Relaxed structures: Fe3CoPtNi7

In Fe3CoPtNi7, every Fe atom was replaced by Mn or Pd. Each began in the structure of Fe3CoPtNi7, and the atoms and the lattice relaxed within its symmetry.

Fe3CoPtNi7 (Pmm2), spin-polarized, relaxed in PBEsol:
{"group": "Pmm2", "cell": {"a": 3.545, "b": 3.572, "c": 10.488}, "sites": [["Co", "1c", 0.5, 0, 0.8431], ["Fe", "1a", 0, 0, 0.0025], ["Fe", "1a", 0, 0, 0.3288], ["Fe", "1a", 0, 0, 0.6696], ["Ni", "1b", 0, 0.5, 0.1663], ["Ni", "1b", 0, 0.5, 0.4908], ["Ni", "1b", 0, 0.5, 0.8426], ["Ni", "1c", 0.5, 0, 0.1666], ["Ni", "1c", 0.5, 0, 0.4905], ["Ni", "1d", 0.5, 0.5, 0.0042], ["Ni", "1d", 0.5, 0.5, 0.3283], ["Pt", "1d", 0.5, 0.5, 0.6668]]}

Mn3CoPtNi7 (Pmm2), spin-polarized, relaxed in PBEsol:
{"group": "Pmm2", "cell": {"a": 3.549, "b": 3.583, "c": 10.55}, "sites": [["Co", "1c", 0.5, 0, 0.8436], ["Mn", "1a", 0, 0, 0.0026], ["Mn", "1a", 0, 0, 0.3285], ["Mn", "1a", 0, 0, 0.6696], ["Ni", "1b", 0, 0.5, 0.1653], ["Ni", "1b", 0, 0.5, 0.4915], ["Ni", "1b", 0, 0.5, 0.8429], ["Ni", "1c", 0.5, 0, 0.1656], ["Ni", "1c", 0.5, 0, 0.4912], ["Ni", "1d", 0.5, 0.5, 0.0038], ["Ni", "1d", 0.5, 0.5, 0.3283], ["Pt", "1d", 0.5, 0.5, 0.667]]}

Pd3CoPtNi7 (Pmm2), held on the lattice of Fe3CoPtNi7, spin-polarized, relaxed in r2SCAN:
{"group": "Pmm2", "cell": {"a": 3.565, "b": 3.607, "c": 10.595}, "sites": [["Co", "1c", 0.5, 0, 0.8398], ["Ni", "1b", 0, 0.5, 0.1665], ["Ni", "1b", 0, 0.5, 0.4933], ["Ni", "1b", 0, 0.5, 0.8404], ["Ni", "1c", 0.5, 0, 0.1684], ["Ni", "1c", 0.5, 0, 0.4919], ["Ni", "1d", 0.5, 0.5, 0.0033], ["Ni", "1d", 0.5, 0.5, 0.3296], ["Pd", "1a", 0, 0, 0.004], ["Pd", "1a", 0, 0, 0.3299], ["Pd", "1a", 0, 0, 0.6663], ["Pt", "1d", 0.5, 0.5, 0.6667]]}

Pd3CoPtNi7 (Pmm2), held on the lattice of Fe3CoPtNi7, spin-polarized, relaxed in PBEsol:
{"group": "Pmm2", "cell": {"a": 3.545, "b": 3.572, "c": 10.488}, "sites": [["Co", "1c", 0.5, 0, 0.84], ["Ni", "1b", 0, 0.5, 0.1664], ["Ni", "1b", 0, 0.5, 0.4934], ["Ni", "1b", 0, 0.5, 0.8404], ["Ni", "1c", 0.5, 0, 0.1677], ["Ni", "1c", 0.5, 0, 0.4925], ["Ni", "1d", 0.5, 0.5, 0.0029], ["Ni", "1d", 0.5, 0.5, 0.3293], ["Pd", "1a", 0, 0, 0.0035], ["Pd", "1a", 0, 0, 0.3299], ["Pd", "1a", 0, 0, 0.6666], ["Pt", "1d", 0.5, 0.5, 0.6673]]}
